Relaxed structures: NbPt2

In NbPt2, one Nb atom in 9 was replaced by Ag or Pb. All runs used one cell of 27 atoms, in which the atoms and the lattice relaxed.

Ag substituting for Nb in NbPt2 (Immm), 1 in 9, relaxed in r2SCAN:
{"group": "Immm", "cell": {"a": 8.467, "b": 8.526, "c": 11.85}, "sites": [["Ag", "2a", 0, 0, 0], ["Nb", "4e", 0.175, 0.5, 0.5], ["Nb", "4i", 0, 0, 0.3351], ["Nb", "8m", 0.1665, 0.5, 0.1684], ["Pt", "4g", 0, 0.3399, 0], ["Pt", "8l", 0, 0.3372, 0.3375], ["Pt", "8n", 0.1697, 0.1642, 0.5], ["Pt", "16o", 0.1679, 0.1658, 0.1688]]}

Ag substituting for Nb in NbPt2 (Immm), 1 in 9, relaxed in PBEsol:
{"group": "Immm", "cell": {"a": 8.404, "b": 8.46, "c": 11.812}, "sites": [["Ag", "2a", 0, 0, 0], ["Nb", "4e", 0.1747, 0.5, 0.5], ["Nb", "4i", 0, 0, 0.3349], ["Nb", "8m", 0.1667, 0.5, 0.1683], ["Pt", "4g", 0, 0.3396, 0], ["Pt", "8l", 0, 0.337, 0.3372], ["Pt", "8n", 0.1692, 0.1644, 0.5], ["Pt", "16o", 0.1679, 0.1661, 0.1688]]}

Pb substituting for Nb in NbPt2 (Immm), 1 in 9, relaxed in r2SCAN:
{"group": "Immm", "cell": {"a": 8.49, "b": 8.566, "c": 11.926}, "sites": [["Nb", "4e", 0.1599, 0.5, 0.5], ["Nb", "4i", 0, 0, 0.334], ["Nb", "8m", 0.1671, 0.5, 0.1666], ["Pb", "2a", 0, 0, 0], ["Pt", "4g", 0, 0.3418, 0], ["Pt", "8l", 0, 0.337, 0.3338], ["Pt", "8n", 0.1671, 0.1644, 0.5], ["Pt", "16o", 0.171, 0.1674, 0.1698]]}

Pb substituting for Nb in NbPt2 (Immm), 1 in 9, relaxed in PBEsol:
{"group": "Immm", "cell": {"a": 8.433, "b": 8.502, "c": 11.877}, "sites": [["Nb", "4e", 0.1618, 0.5, 0.5], ["Nb", "4i", 0, 0, 0.334], ["Nb", "8m", 0.1668, 0.5, 0.1667], ["Pb", "2a", 0, 0, 0], ["Pt", "4g", 0, 0.3417, 0], ["Pt", "8l", 0, 0.337, 0.3344], ["Pt", "8n", 0.1672, 0.1645, 0.5], ["Pt", "16o", 0.1708, 0.1676, 0.1698]]}
